Relaxed structures: CuSn5O6

Biaxial strain was applied to CuSn5O6 in the (001) plane. Positive strain is tensile. Indices refer to the conventional cell of the ordered crystal (P4mm). The atoms and the rest of the lattice relaxed, so that the only stress is the imposed one.

CuSn5O6 (P4mm), -2.4% biaxial strain in the (001) plane, relaxed in rev-vdW-DF2 (VASP):
{"group": "P4mm", "cell": {"a": 3.749, "c": 14.237}, "sites": [["Cu", "1a", 0, 0, 0.0468], ["O", "2c", 0, 0.5, 0.0174], ["O", "2c", 0, 0.5, 0.3266], ["O", "2c", 0, 0.5, 0.6697], ["Sn", "1a", 0, 0, 0.4095], ["Sn", "1a", 0, 0, 0.7543], ["Sn", "1b", 0.5, 0.5, 0.241], ["Sn", "1b", 0.5, 0.5, 0.5865], ["Sn", "1b", 0.5, 0.5, 0.9342]]}

CuSn5O6 (P4mm), -1.2% biaxial strain in the (001) plane, relaxed in rev-vdW-DF2 (VASP):
{"group": "P4mm", "cell": {"a": 3.795, "c": 14.082}, "sites": [["Cu", "1a", 0, 0, 0.0458], ["O", "2c", 0, 0.5, 0.0183], ["O", "2c", 0, 0.5, 0.3259], ["O", "2c", 0, 0.5, 0.6701], ["Sn", "1a", 0, 0, 0.4085], ["Sn", "1a", 0, 0, 0.7545], ["Sn", "1b", 0.5, 0.5, 0.2402], ["Sn", "1b", 0.5, 0.5, 0.5869], ["Sn", "1b", 0.5, 0.5, 0.9355]]}

CuSn5O6 (P4mm), +1.2% biaxial strain in the (001) plane, relaxed in rev-vdW-DF2 (VASP):
{"group": "P4mm", "cell": {"a": 3.888, "c": 13.772}, "sites": [["Cu", "1a", 0, 0, 0.0436], ["O", "2c", 0, 0.5, 0.0199], ["O", "2c", 0, 0.5, 0.3244], ["O", "2c", 0, 0.5, 0.6709], ["Sn", "1a", 0, 0, 0.4063], ["Sn", "1a", 0, 0, 0.7549], ["Sn", "1b", 0.5, 0.5, 0.2386], ["Sn", "1b", 0.5, 0.5, 0.5879], ["Sn", "1b", 0.5, 0.5, 0.9382]]}

CuSn5O6 (P4mm), +2.4% biaxial strain in the (001) plane, relaxed in rev-vdW-DF2 (VASP):
{"group": "P4mm", "cell": {"a": 3.934, "c": 13.605}, "sites": [["Cu", "1a", 0, 0, 0.0431], ["O", "2c", 0, 0.5, 0.0212], ["O", "2c", 0, 0.5, 0.3232], ["O", "2c", 0, 0.5, 0.6713], ["Sn", "1a", 0, 0, 0.4047], ["Sn", "1a", 0, 0, 0.7552], ["Sn", "1b", 0.5, 0.5, 0.2373], ["Sn", "1b", 0.5, 0.5, 0.5885], ["Sn", "1b", 0.5, 0.5, 0.9399]]}

CuSn5O6 (P4mm), +2.4% biaxial strain in the (001) plane, other dimensions held, relaxed in rev-vdW-DF2 (VASP):
{"group": "P4mm", "cell": {"a": 3.934, "c": 13.926}, "sites": [["Cu", "1a", 0, 0, 0.041], ["O", "2c", 0, 0.5, 0.0193], ["O", "2c", 0, 0.5, 0.3246], ["O", "2c", 0, 0.5, 0.6712], ["Sn", "1a", 0, 0, 0.4047], ["Sn", "1a", 0, 0, 0.7535], ["Sn", "1b", 0.5, 0.5, 0.2406], ["Sn", "1b", 0.5, 0.5, 0.5902], ["Sn", "1b", 0.5, 0.5, 0.9398]]}
